Relaxed structures: Ta3Nb4Rh

Films of Ta3Nb4Rh with (110) faces were cut to different thicknesses. Each has the bulk's composition, and bare surfaces. The in-plane lattice was held at the bulk's, and all atoms relaxed.

The (110) surface of Ta3Nb4Rh (P4/mmm), 4.6 Å film, relaxed in r2SCAN:
16
Lattice="13.0589 0 0 0 4.6247 0 0 0 15.2972" pbc="T T F"
Nb 1.768 0 6.493
Nb 4.967 0 6.536
Nb 8.092 0 6.536
Nb 11.291 0 6.493
Ta 3.332 2.312 6.62
Ta 9.727 2.312 6.62
Rh 6.529 2.312 6.703
Ta 0 2.312 6.763
Ta 0 0 8.534
Rh 6.529 0 8.594
Ta 3.332 0 8.678
Ta 9.727 0 8.678
Nb 1.768 2.312 8.804
Nb 4.967 2.312 8.762
Nb 8.092 2.312 8.762
Nb 11.291 2.312 8.804

The (110) surface of Ta3Nb4Rh (P4/mmm), 6.9 Å film, relaxed in r2SCAN:
24
Lattice="13.0589 0 0 0 4.6247 0 0 0 17.5945" pbc="T T F"
Nb 1.706 0 6.45
Nb 11.352 0 6.45
Nb 4.919 0 6.53
Nb 8.139 0 6.53
Ta 0 2.312 6.598
Ta 3.253 2.312 6.561
Ta 9.806 2.312 6.561
Rh 6.529 2.312 6.766
Ta 0 0 8.797
Ta 3.304 0 8.797
Rh 6.529 0 8.797
Ta 9.755 0 8.797
Nb 1.676 2.312 8.797
Nb 4.948 2.312 8.797
Nb 8.111 2.312 8.797
Nb 11.383 2.312 8.797
Rh 6.529 2.312 10.829
Ta 0 2.312 10.997
Ta 3.253 2.312 11.033
Ta 9.806 2.312 11.033
Nb 1.706 0 11.145
Nb 4.919 0 11.064
Nb 8.139 0 11.064
Nb 11.352 0 11.145

The (110) surface of Ta3Nb4Rh (P4/mmm), 9.2 Å film, relaxed in r2SCAN:
32
Lattice="13.0589 0 0 0 4.6247 0 0 0 19.8917" pbc="T T F"
Nb 1.722 0 6.486
Nb 4.952 0 6.549
Nb 8.107 0 6.549
Nb 11.337 0 6.486
Ta 0 2.312 6.634
Ta 3.307 2.312 6.59
Ta 9.752 2.312 6.59
Rh 6.529 2.312 6.735
Ta 0 0 8.752
Ta 3.304 0 8.776
Rh 6.529 0 8.839
Ta 9.755 0 8.776
Nb 1.681 2.312 8.792
Nb 4.96 2.312 8.79
Nb 8.099 2.312 8.79
Nb 11.378 2.312 8.792
Nb 1.681 0 11.099
Nb 4.96 0 11.102
Nb 8.099 0 11.102
Nb 11.378 0 11.099
Ta 0 2.312 11.139
Ta 3.304 2.312 11.116
Rh 6.529 2.312 11.053
Ta 9.755 2.312 11.116
Rh 6.529 0 13.156
Ta 0 0 13.258
Ta 3.307 0 13.301
Ta 9.752 0 13.301
Nb 4.952 2.312 13.342
Nb 8.107 2.312 13.342
Nb 1.722 2.312 13.406
Nb 11.337 2.312 13.406

The (110) surface of Ta3Nb4Rh (P4/mmm), 11.5 Å film, relaxed in r2SCAN:
40
Lattice="13.0589 0 0 0 4.6247 0 0 0 22.1889" pbc="T T F"
Nb 1.733 0 6.456
Nb 11.326 0 6.456
Nb 4.952 0 6.554
Nb 8.107 0 6.554
Ta 0 2.312 6.597
Ta 3.315 2.312 6.574
Ta 9.744 2.312 6.574
Rh 6.529 2.312 6.735
Ta 0 0 8.706
Ta 3.31 0 8.773
Ta 9.749 0 8.773
Nb 1.686 2.312 8.782
Nb 4.968 2.312 8.808
Nb 8.09 2.312 8.808
Nb 11.373 2.312 8.782
Rh 6.529 0 8.889
Nb 1.635 0 11.094
Nb 4.927 0 11.094
Nb 8.132 0 11.094
Nb 11.424 0 11.094
Ta 0 2.312 11.094
Ta 3.274 2.312 11.094
Rh 6.529 2.312 11.094
Ta 9.785 2.312 11.094
Rh 6.529 0 13.3
Ta 3.31 0 13.416
Ta 9.749 0 13.416
Nb 1.686 2.312 13.407
Nb 4.968 2.312 13.381
Nb 8.09 2.312 13.381
Nb 11.373 2.312 13.407
Ta 0 0 13.483
Rh 6.529 2.312 15.454
Nb 4.952 0 15.635
Nb 8.107 0 15.635
Ta 0 2.312 15.592
Ta 3.315 2.312 15.615
Ta 9.744 2.312 15.615
Nb 1.733 0 15.733
Nb 11.326 0 15.733
